Relaxed structures: Th2Pd2In

One point defect at a time was put into Th2Pd2In: Th-on-Pd antisite; In vacancy; Th-on-In antisite. The perfect cell has 30 atoms. Its lattice was held, and the atoms relaxed.

A neutral Th-on-Pd antisite in Th2Pd2In (P4/mbm), 30-atom cell, relaxed in r2SCAN:
{"group": "Amm2", "cell": {"a": 11.573, "b": 11.165, "c": 11.165}, "sites": [["In", "4d", 0, 0.2451, 0.2452], ["In", "8f", 0.3404, 0.249, 0.2498], ["Pd", "2a", 0, 0, 0.1399], ["Pd", "4c", 0.3268, 0, 0.8734], ["Pd", "4c", 0.3338, 0, 0.1287], ["Pd", "4d", 0, 0.1269, 0.4984], ["Pd", "8f", 0.341, 0.1261, 0.5007], ["Th", "2a", 0, 0, 0.8816], ["Th", "2b", 0.5, 0, 0.3217], ["Th", "2b", 0.5, 0, 0.6817], ["Th", "4c", 0.171, 0, 0.3241], ["Th", "4c", 0.1735, 0, 0.6681], ["Th", "4e", 0.5, 0.1705, 0.9979], ["Th", "8f", 0.1775, 0.1855, 0.0003]]}

A neutral Th-on-Pd antisite in Th2Pd2In (P4/mbm), 30-atom cell, relaxed in PBEsol:
{"group": "Amm2", "cell": {"a": 11.5, "b": 11.013, "c": 11.013}, "sites": [["In", "4d", 0, 0.2441, 0.2449], ["In", "8f", 0.3398, 0.2491, 0.2501], ["Pd", "2a", 0, 0, 0.1402], ["Pd", "4c", 0.326, 0, 0.8729], ["Pd", "4c", 0.3332, 0, 0.1289], ["Pd", "4d", 0, 0.1271, 0.4984], ["Pd", "8f", 0.3418, 0.1267, 0.5007], ["Th", "2a", 0, 0, 0.88], ["Th", "2b", 0.5, 0, 0.322], ["Th", "2b", 0.5, 0, 0.6818], ["Th", "4c", 0.1712, 0, 0.3254], ["Th", "4c", 0.1736, 0, 0.6666], ["Th", "4e", 0.5, 0.1695, 0.9981], ["Th", "8f", 0.1767, 0.1847, 0.0006]]}

A neutral In vacancy in Th2Pd2In (P4/mbm), 30-atom cell, relaxed in r2SCAN:
{"group": "P4/m", "cell": {"a": 7.895, "c": 11.573}, "sites": [["In", "1c", 0.5, 0.5, 0], ["In", "2g", 0, 0, 0.3316], ["In", "2h", 0.5, 0.5, 0.3303], ["Pd", "4j", 0.136, 0.3815, 0], ["Pd", "8l", 0.1282, 0.3725, 0.3317], ["Th", "4k", 0.1747, 0.6741, 0.5], ["Th", "8l", 0.1726, 0.6794, 0.1663]]}

A neutral In vacancy in Th2Pd2In (P4/mbm), 30-atom cell, relaxed in PBEsol:
{"group": "P4/m", "cell": {"a": 7.787, "c": 11.5}, "sites": [["In", "1c", 0.5, 0.5, 0], ["In", "2g", 0, 0, 0.3346], ["In", "2h", 0.5, 0.5, 0.3289], ["Pd", "4j", 0.136, 0.3811, 0], ["Pd", "8l", 0.1284, 0.372, 0.3317], ["Th", "4k", 0.1753, 0.6727, 0.5], ["Th", "8l", 0.1718, 0.6794, 0.1661]]}

A neutral Th-on-In antisite in Th2Pd2In (P4/mbm), 30-atom cell, relaxed in r2SCAN:
{"group": "P4/m", "cell": {"a": 7.895, "c": 11.573}, "sites": [["In", "1c", 0.5, 0.5, 0], ["In", "2g", 0, 0, 0.3149], ["In", "2h", 0.5, 0.5, 0.3453], ["Pd", "4j", 0.1257, 0.3681, 0], ["Pd", "8l", 0.1282, 0.3731, 0.3364], ["Th", "1a", 0, 0, 0], ["Th", "4k", 0.1719, 0.6797, 0.5], ["Th", "8l", 0.1829, 0.6632, 0.1719]]}

A neutral Th-on-In antisite in Th2Pd2In (P4/mbm), 30-atom cell, relaxed in PBEsol:
{"group": "P4/m", "cell": {"a": 7.787, "c": 11.5}, "sites": [["In", "1c", 0.5, 0.5, 0], ["In", "2g", 0, 0, 0.3173], ["In", "2h", 0.5, 0.5, 0.3447], ["Pd", "4j", 0.1272, 0.3706, 0], ["Pd", "8l", 0.1281, 0.3724, 0.3361], ["Th", "1a", 0, 0, 0], ["Th", "4k", 0.1714, 0.6793, 0.5], ["Th", "8l", 0.182, 0.6639, 0.1715]]}
